Relaxed structures: Hg2OI

Sheets with different numbers of (001) layers were taken from layered Hg2OI, stacked as in the bulk. Each sheet stands free in vacuum, and its atoms and in-plane lattice relaxed.

Hg2OI (C2/c), relaxed in PBE+D3(BJ) (VASP):
{"group": "C2/c", "cell": {"a": 17.967, "b": 7.071, "c": 6.658, "beta": 101.23}, "sites": [["Hg", "8f", 0.0735, 0.162, 0.2765], ["Hg", "8f", 0.2473, 0.1025, 0.7288], ["I", "8f", 0.1116, 0.3325, 0.8181], ["O", "8f", 0.1966, 0.1424, 0.3409]]}

A sheet of Hg2OI (C2/c), 1 layer, unstable to distortion according to a learned potential, relaxed in PBE+D3(BJ) (VASP) (doubtful: the cell's symmetry or starting geometry may have kept it from a lower structure):
8
Lattice="7.0654 0 0 -3.5327 9.1472 0 0 0 14.1863" pbc="T T F"
Hg 5.96 1.626 7.049
O -1.093 3.745 6.957
I 2.447 2.378 7.092
Hg 0.677 4.898 7.093
Hg 4.21 4.91 7.093
I -1.086 7.429 7.094
Hg 2.428 8.181 7.137
O 2.44 6.062 7.229

A sheet of Hg2OI (C2/c), 2 layers, relaxed in PBE+D3(BJ) (VASP) (doubtful: the cells may differ in a second way, such as a distortion that only some of them made, so their differences needn't come from the stated change):
16
Lattice="7.3784 0.4267 0 -3.1508 8.7436 0 0 0 17.4508" pbc="T T F"
I 2.514 2.482 6.537
O -0.917 3.664 6.76
I -0.179 7.272 6.88
Hg 1.16 4.835 7.075
Hg 6.265 2.044 7.192
Hg 4.809 5.148 7.264
Hg 2.968 8.24 7.627
O 3.117 6.116 7.86
O 1.188 4.347 9.591
Hg 1.337 2.223 9.824
Hg -0.504 5.315 10.187
Hg -1.96 8.418 10.259
Hg 3.146 5.628 10.376
I 4.484 3.191 10.571
O -2.156 6.372 10.691
I 1.792 7.981 10.914
